Relaxed structures: MgCd4SeTe4

In MgCd4SeTe4, one Te atom in 12 (site 1 of 4) was replaced by S, Br or Sb. All runs used one cell of 30 atoms, in which the atoms and the lattice relaxed.

S substituting for Te (site 1 of 4) in MgCd4SeTe4 (Cm), 1 in 12, relaxed in r2SCAN:
30
Lattice="7.5085 -6.8034 -0.0078 7.5085 6.8034 -0.0078 -5.4708 0 9.6512" pbc="T T T"
Te 8.221 -4.536 1.374
Te 8.251 0.02 1.431
Te 8.251 4.515 1.431
Mg 10.984 -0.001 1.943
Mg 3.475 -2.267 1.951
Mg 3.434 2.268 1.967
Te 4.143 0.014 3.425
Te 4.143 4.521 3.425
Te 4.028 -4.536 3.454
Cd 6.834 -4.536 3.834
Cd 6.927 0.181 3.942
Cd 6.927 4.354 3.942
Te 7.51 -2.226 5.33
Te 0.001 -0.042 5.338
S 7.529 2.268 5.337
Cd 2.555 -4.536 5.894
Cd 2.766 0 5.906
Cd 2.766 4.536 5.906
Se 3.321 -2.296 7.201
Se 10.829 0.028 7.193
Se 3.458 2.268 7.171
Cd 6.119 2.268 7.506
Cd 5.945 -2.304 7.686
Cd -1.563 0.036 7.694
Te -0.753 -2.282 9.108
Te 6.756 0.014 9.1
Te -0.693 2.268 9.177
Cd 2.041 -2.234 9.541
Cd 9.55 -0.034 9.533
Cd 2.147 2.268 9.491

S substituting for Te (site 1 of 4) in MgCd4SeTe4 (Cm), 1 in 12, relaxed in PBEsol:
30
Lattice="7.4387 -6.7411 -0.0054 7.4387 6.7411 -0.0054 -5.4168 0 9.5729" pbc="T T T"
Te 8.127 -4.494 1.36
Te 8.165 0.02 1.423
Te 8.165 4.474 1.423
Mg 3.45 -2.245 1.934
Mg 10.889 -0.002 1.929
Mg 3.4 2.247 1.952
Te 3.994 -4.494 3.447
Te 4.112 0.015 3.418
Te 4.112 4.48 3.418
Cd 6.773 -4.494 3.805
Cd 6.869 0.181 3.916
Cd 6.869 4.313 3.916
Te 7.441 -2.207 5.286
Te 0.002 -0.04 5.291
S 7.464 2.247 5.294
Cd 2.53 -4.494 5.857
Cd 2.737 0 5.866
Cd 2.737 4.494 5.866
Se 3.291 -2.273 7.149
Se 10.73 0.026 7.144
Se 3.429 2.247 7.117
Cd 6.066 2.247 7.439
Cd 5.893 -2.286 7.621
Cd -1.545 0.039 7.626
Te -0.741 -2.26 9.016
Te 6.698 0.013 9.011
Te -0.675 2.247 9.093
Cd 2.134 2.247 9.418
Cd 2.022 -2.21 9.466
Cd 9.46 -0.037 9.461

S substituting for Te (site 1 of 4) in MgCd4SeTe4 (Cm), 1 in 12, relaxed in HSE06:
30
Lattice="7.513 -6.8058 -0.0054 7.513 6.8058 -0.0054 -5.4709 0 9.6631" pbc="T T T"
Te 8.226 -4.537 1.384
Te 8.255 0.02 1.438
Te 8.255 4.517 1.438
Mg 10.988 -0.001 1.946
Mg 3.475 -2.268 1.951
Mg 3.436 2.269 1.968
Te 4.144 0.014 3.427
Te 4.144 4.523 3.427
Te 4.032 -4.537 3.454
Cd 6.836 -4.537 3.843
Cd 6.928 0.179 3.95
Cd 6.928 4.358 3.95
Te 7.513 -2.228 5.34
Te 0 -0.041 5.345
S 7.532 2.269 5.347
Cd 2.561 -4.537 5.896
Cd 2.767 0 5.909
Cd 2.767 4.537 5.909
Se 3.328 -2.295 7.213
Se 10.841 0.026 7.208
Se 3.461 2.269 7.184
Cd 6.125 2.269 7.524
Cd 5.956 -2.302 7.703
Cd -1.557 0.033 7.708
Te -0.745 -2.283 9.124
Te 6.768 0.014 9.119
Te -0.691 2.269 9.191
Cd 2.152 2.269 9.51
Cd 2.052 -2.236 9.557
Cd 9.565 -0.032 9.552

Br substituting for Te (site 1 of 4) in MgCd4SeTe4 (Cm), 1 in 12, relaxed in r2SCAN:
30
Lattice="7.5737 -6.8953 0.0023 7.5737 6.8953 0.0023 -5.5052 0 9.7347" pbc="T T T"
Te 8.304 -4.597 1.421
Te 8.333 0.037 1.402
Te 8.333 4.56 1.402
Mg 3.495 -2.29 1.969
Mg 11.068 -0.008 1.971
Mg 3.466 2.298 1.955
Te 4.094 -4.597 3.422
Te 4.11 0.018 3.432
Te 4.11 4.579 3.432
Cd 6.893 -0.083 3.815
Cd 6.893 4.68 3.815
Cd 6.905 -4.597 3.894
Te 7.594 -2.286 5.409
Te 0.02 -0.013 5.407
Br 7.527 2.298 5.386
Cd 2.922 -4.597 6.023
Cd 2.823 -0.003 5.995
Cd 2.823 4.6 5.995
Se 3.392 -2.286 7.291
Se 10.966 -0.013 7.293
Se 3.446 2.298 7.251
Cd 6.017 -2.304 7.778
Cd -1.557 0.005 7.776
Cd 6.005 2.298 7.908
Te -0.69 -2.283 9.232
Te 6.884 -0.016 9.234
Te -0.721 2.298 9.232
Cd 2.133 -2.292 9.646
Cd -5.44 -0.007 9.644
Cd 2.099 2.298 9.564

Br substituting for Te (site 1 of 4) in MgCd4SeTe4 (Cm), 1 in 12, relaxed in PBEsol:
30
Lattice="7.498 -6.8306 0.001 7.498 6.8306 0.001 -5.4518 0 9.656" pbc="T T T"
Te 8.202 -4.554 1.405
Te 8.24 0.038 1.387
Te 8.24 4.516 1.387
Mg 3.467 -2.265 1.949
Mg 3.43 2.277 1.935
Mg 10.965 -0.012 1.95
Te 4.055 -4.554 3.41
Te 4.073 0.021 3.426
Te 4.073 4.533 3.426
Cd 6.833 -0.07 3.793
Cd 6.833 4.623 3.793
Cd 6.837 -4.554 3.862
Br 7.464 2.277 5.343
Te 7.518 -2.267 5.362
Te 0.02 -0.01 5.361
Cd 2.788 -0.004 5.949
Cd 2.788 4.558 5.949
Cd 2.878 -4.554 5.972
Se 3.352 -2.266 7.235
Se 10.85 -0.011 7.236
Se 3.409 2.277 7.192
Cd 5.955 -2.287 7.704
Cd -1.543 0.01 7.703
Cd 5.951 2.277 7.829
Te -0.682 -2.256 9.136
Te 6.816 -0.021 9.137
Te -0.709 2.277 9.141
Cd 2.081 2.277 9.486
Cd 2.106 -2.267 9.571
Cd -5.393 -0.01 9.57

Sb substituting for Te (site 1 of 4) in MgCd4SeTe4 (Cm), 1 in 12, relaxed in r2SCAN:
30
Lattice="7.6063 -6.7968 0.0168 7.6063 6.7968 0.0168 -5.5104 0 9.7154" pbc="T T T"
Te 8.362 -4.531 1.4
Te 8.345 -0.005 1.412
Te 8.345 4.536 1.412
Mg 3.468 -2.288 1.996
Mg 11.074 0.022 2.013
Mg 3.478 2.266 1.994
Te 4.179 -4.531 3.48
Te 4.142 -0.011 3.452
Te 4.142 4.542 3.452
Cd 6.973 -4.531 3.861
Cd 6.945 0.067 3.886
Cd 6.945 4.464 3.886
Te 7.651 -2.249 5.409
Te 0.045 -0.017 5.392
Sb 7.669 2.266 5.435
Cd 2.76 -4.531 5.979
Cd 2.832 -0.005 5.977
Cd 2.832 4.536 5.977
Se 3.492 -2.256 7.29
Se -4.114 -0.009 7.274
Se 3.437 2.266 7.296
Cd 6.08 2.266 7.704
Cd 6.107 -2.25 7.792
Cd -1.5 -0.015 7.776
Te -0.704 -2.289 9.256
Te 6.902 0.023 9.273
Te -0.707 2.266 9.253
Cd 2.118 -2.268 9.572
Cd 9.724 0.003 9.589
Cd 2.11 2.266 9.607

Sb substituting for Te (site 1 of 4) in MgCd4SeTe4 (Cm), 1 in 12, relaxed in PBEsol:
30
Lattice="7.5394 -6.7468 0.0185 7.5394 6.7468 0.0185 -5.4596 0 9.6113" pbc="T T T"
Te 8.28 -4.498 1.382
Te 8.253 -0.005 1.396
Te 8.253 4.503 1.396
Mg 3.434 -2.274 1.973
Mg 10.973 0.025 1.991
Mg 3.453 2.249 1.981
Te 4.118 -0.017 3.432
Te 4.118 4.515 3.432
Te 4.152 -4.498 3.46
Cd 6.919 -4.498 3.824
Cd 6.893 0.058 3.861
Cd 6.893 4.44 3.861
Te 0.049 -0.011 5.332
Te 7.589 -2.237 5.35
Sb 7.609 2.249 5.372
Cd 2.74 -4.498 5.924
Cd 2.803 -0.006 5.92
Cd 2.803 4.504 5.92
Se 3.464 -2.241 7.213
Se -4.076 -0.008 7.195
Se 3.407 2.249 7.22
Cd 6.02 2.249 7.615
Cd 6.056 -2.233 7.706
Cd -1.483 -0.016 7.687
Te -0.691 -2.277 9.137
Te -0.698 2.249 9.14
Te 6.849 0.028 9.155
Cd 2.099 -2.252 9.472
Cd 9.638 0.003 9.491
Cd 2.085 2.249 9.509
